Relaxed structures: PdHg

Films of PdHg with (110) faces were cut to different thicknesses. Each has the bulk's composition, and bare surfaces. The in-plane lattice was held at the bulk's, and all atoms relaxed.

PdHg (P4/mmm), relaxed in LDA (Quantum ESPRESSO):
{"group": "P4/mmm", "cell": {"a": 2.987, "c": 3.7}, "sites": [["Hg", "1a", 0, 0, 0], ["Pd", "1d", 0.5, 0.5, 0.5]]}

The (110) surface of PdHg (P4/mmm), 6.3 Å film, relaxed in LDA (Quantum ESPRESSO):
6
Lattice="3.6997 0 0 0 4.2241 0 0 0 17.2327" pbc="T T F"
Hg 0 2.112 6.354
Pd 1.85 0 6.673
Hg 0 0 8.616
Pd 1.85 2.112 8.616
Pd 1.85 0 10.56
Hg 0 2.112 10.879

The (110) surface of PdHg (P4/mmm), 6.3 Å film, relaxed in PBE (CP2K):
6
Lattice="3.8242 0 0 0 4.3636 0 0 0 17.2327" pbc="T T F"
Hg 0 2.182 6.227
Pd 1.912 0 6.623
Hg 0 0 8.616
Pd 1.912 2.182 8.616
Pd 1.912 0 10.609
Hg 0 2.182 11.006

The (110) surface of PdHg (P4/mmm), 8.5 Å film, relaxed in LDA (Quantum ESPRESSO):
8
Lattice="3.6997 0 0 0 4.2241 0 0 0 19.3491" pbc="T T F"
Hg 0 2.112 6.365
Pd 1.85 0 6.665
Hg 0 0 8.641
Pd 1.85 2.112 8.613
Pd 1.85 0 10.736
Hg 0 2.112 10.708
Pd 1.85 2.112 12.684
Hg 0 0 12.985

The (110) surface of PdHg (P4/mmm), 8.5 Å film, relaxed in PBE (CP2K):
8
Lattice="3.8242 0 0 0 4.3636 0 0 0 19.3491" pbc="T T F"
Hg 0 2.182 6.196
Pd 1.912 0 6.569
Hg 0 0 8.601
Pd 1.912 2.182 8.584
Hg 0 2.182 10.748
Pd 1.912 0 10.765
Pd 1.912 2.182 12.78
Hg 0 0 13.153

The (110) surface of PdHg (P4/mmm), 10.6 Å film, relaxed in LDA (Quantum ESPRESSO):
10
Lattice="3.6997 0 0 0 4.2241 0 0 0 21.4655" pbc="T T F"
Hg 0 2.112 6.362
Pd 1.85 0 6.679
Hg 0 0 8.645
Pd 1.85 2.112 8.609
Pd 1.85 0 10.733
Hg 0 2.112 10.733
Hg 0 0 12.821
Pd 1.85 2.112 12.857
Pd 1.85 0 14.787
Hg 0 2.112 15.104

The (110) surface of PdHg (P4/mmm), 10.6 Å film, relaxed in PBE (CP2K):
10
Lattice="3.8242 0 0 0 4.3636 0 0 0 21.4655" pbc="T T F"
Hg 0 2.182 6.155
Pd 1.912 0 6.552
Pd 1.912 2.182 8.541
Hg 0 0 8.571
Pd 1.912 0 10.733
Hg 0 2.182 10.733
Hg 0 0 12.894
Pd 1.912 2.182 12.924
Pd 1.912 0 14.913
Hg 0 2.182 15.311

The (110) surface of PdHg (P4/mmm), 12.7 Å film, relaxed in LDA (Quantum ESPRESSO):
12
Lattice="3.6997 0 0 0 4.2241 0 0 0 23.5819" pbc="T T F"
Hg 0 2.112 6.368
Pd 1.85 0 6.669
Hg 0 0 8.635
Pd 1.85 2.112 8.623
Pd 1.85 0 10.713
Hg 0 2.112 10.744
Hg 0 0 12.838
Pd 1.85 2.112 12.869
Hg 0 2.112 14.947
Pd 1.85 0 14.959
Pd 1.85 2.112 16.913
Hg 0 0 17.213

The (110) surface of PdHg (P4/mmm), 12.7 Å film, relaxed in PBE (CP2K):
12
Lattice="3.8242 0 0 0 4.3636 0 0 0 23.5819" pbc="T T F"
Hg 0 2.182 6.139
Pd 1.912 0 6.509
Hg 0 0 8.528
Pd 1.912 2.182 8.521
Pd 1.912 0 10.669
Hg 0 2.182 10.711
Hg 0 0 12.871
Pd 1.912 2.182 12.912
Pd 1.912 0 15.061
Hg 0 2.182 15.054
Pd 1.912 2.182 17.073
Hg 0 0 17.443
